Zr2AuCu (P4mm)

This crystal was derived from Ti2AuCu (P4mm; itself made from TiCu by substitution) by replacing Ti by Zr.

How was it computed?
Structure relaxed by PBEsol in the program GPAW. Relaxed separately: the machine-learned potential PET-OMat-S.

Computing times, on virtual CPUs of a shared server
Method | k-points | One run
PBEsol (GPAW) | 12×12×7 | 2.7 min on 2 CPUs
PET-OMat-S | n/a | under 1 s on 1 CPU
One run is the wall time to compute the 4-atom cell from scratch, at fixed geometry with those k-points, plus any analysis of its bands, orbitals and charges, which differs between methods.

The density of states is a broadened average over interpolated bands, and can be 20% or more from the value at the Fermi level itself. The Fermi velocity is from interpolated bands, which at times puts it 10 to 20% too low.

Where are the atoms?
The crystal is tetragonal (P4mm). Its primitive cell in JSON:
{"lattice_angstrom": [[3.3873, 0.0, 0.0], [0.0, 3.3873, 0.0], [0.0, 0.0, 6.3325]], "species": ["Zr", "Zr", "Cu", "Au"], "fractional": [[0.0, 0.0, 0.3428], [0.5, 0.5, 0.6487], [0.5, 0.5, 0.1159], [0.0, 0.0, 0.8926]]}

What does the calculation predict?
Formation energy (eV/atom): PBEsol gives −0.371, PET-OMat-S gives −0.363
Volume per atom (Å³): PBEsol gives 18.16, PET-OMat-S gives 18.88
Bulk modulus (GPa): PET-OMat-S gives 117
Density of states at E_F (states/eV per atom): PBEsol gives 0.56
Mean Fermi velocity (10⁵ m/s): PBEsol gives 5.0

It has no band gap in PBEsol.

What is known of its stability?
At 0 K, PET-OMat-S finds no imaginary vibration in a supercell of 16 atoms.